Orthorhombic Zr3TiSe8 from first principles

This crystal was modelled from Zr3TiO8 (Amm2; itself made from ZrO2 by substitution) by replacing O by Se.

Structure relaxed by PBE in the program GPAW. Also run on that structure: the hybrid HSEsol (VASP). Relaxed separately: the machine-learned potential SevenNet-l3i5.

Computing times, on virtual CPUs of a shared server
Method | k-points | One run
PBE (GPAW) | 6×4×4 | 4.8 min on 8 CPUs
mBJ (VASP) | 6×4×4 | not given
HSEsol (VASP) | 3×2×2 | not given
SevenNet-l3i5 | n/a | under 1 s on 1 CPU
One run is the wall time to compute the 12-atom cell from scratch, at fixed geometry with those k-points, plus any analysis of its bands, orbitals and charges, which differs between methods.

An atom moved by 0.9 Å as the cell relaxed, so its bonds may not be those that it was built with. The cell's proportions changed by 59% as it relaxed. The HSEsol k-mesh misses a band edge, which was reached by a step of 0.14 eV along the PBE bands.

Band gap (eV): PBE gives 0.52, HSEsol gives 1.23
Formation energy (eV/atom): PBE gives −1.180, SevenNet-l3i5 gives −1.146
Volume per atom (Å³): PBE gives 29.45, SevenNet-l3i5 gives 27.18
Harmonic-mean hole mass (m_e): PBE gives 0.27
Highest TO phonon at Γ (cm⁻¹): SevenNet-l3i5 gives 296

In PBE the gap is indirect; the valence edge is mainly Se p; the conduction edge is mainly Ti d and Zr d.

At 0 K, local-orbital PBEsol in the program CP2K finds it unstable, with imaginary vibration at the zone centre (down to 65i cm⁻¹).

The crystal is orthorhombic (Amm2). Its primitive cell in extended XYZ format, in Å:
12
Lattice="5.3171 0 0 0 3.7443 8.8758 0 -3.7443 8.8758" pbc="T T T"
Se 2.659 0 3.638
Se 2.659 0 7.497
Se 0 -1.942 5.909
Se 0 1.957 9.608
Se 2.659 0 12.486
Se 2.659 0 16.344
Se 0 1.942 5.909
Se 0 -1.957 9.608
Ti 0 0 16.859
Zr 2.659 -1.888 5.367
Zr 0 0 7.918
Zr 2.659 1.888 5.367